Orthorhombic In6Ga4As3P3Sb4 from first principles

This crystal was modelled from In3Ga2As3Sb2 (I-4m2; itself made from InAs by substitution) by replacing 50% of the As by P in an ordered pattern.

r2SCAN: meta-GGA DFT (VASP), gave the structure
HSE06: hybrid DFT (VASP), at the r2SCAN geometry
PBEsol: plane-wave DFT (VASP), relaxed for itself

Computing times, on virtual CPUs of a shared Intel Xeon server
Method | k-points | One run
r2SCAN (VASP) | 3×3×3 | 4.7 min on 6 CPUs
PBEsol (VASP) | 3×3×3 | 4.5 min on 2 CPUs
rSCAN (VASP) | 3×3×3 | 13 min on 2 CPUs
HSE06 (VASP) | 2×2×2 | 10 min on 16 CPUs
One run is the wall time to compute the 20-atom cell from scratch, at fixed geometry with those k-points, plus any analysis of its bands, orbitals and charges, which differs between methods.

Spin-orbit coupling is left out of the properties listed below, though the crystal holds Sb. The formation energy's elemental references include orthorhombic P.

data_In6Ga4As3P3Sb4
_symmetry_space_group_name_H-M 'C222'
_symmetry_Int_Tables_number 21
_cell_length_a 6.046
_cell_length_b 30.353
_cell_length_c 6.048
_cell_angle_alpha 90
_cell_angle_beta 90
_cell_angle_gamma 90
loop_
_atom_site_label
_atom_site_fract_x
_atom_site_fract_y
_atom_site_fract_z
Ga1 0.2424 0.0429 0.2433
P1 0 0 0
As1 0 0.5 0.5
P2 0 0.2985 0.5
As2 0 0.2001 0
In1 0.2412 0.6517 0.2566
In2 0.25 0.25 0.2566
Sb1 0 0.0936 0.5
Sb2 0 0.4069 0

Ga has 1 As at 2.55, 1 P at 2.45 and 2 Sb at 2.63 Å.

Band gap (eV): r2SCAN gives 0.13, HSE06 gives 0.46, PBEsol gives 0.00
Formation energy (eV/atom): r2SCAN gives −0.287, PBEsol gives −0.138
Volume per atom (Å³): r2SCAN gives 27.75, PBEsol gives 27.47

The r2SCAN gap is so narrow that the bands may be crossed or inverted. GAM in the program VASP disagrees on the volume per atom, giving 29.77 Å³.

At 0 K, the machine-learned potential PET-OMat-S finds no imaginary vibration in a supercell of 80 atoms.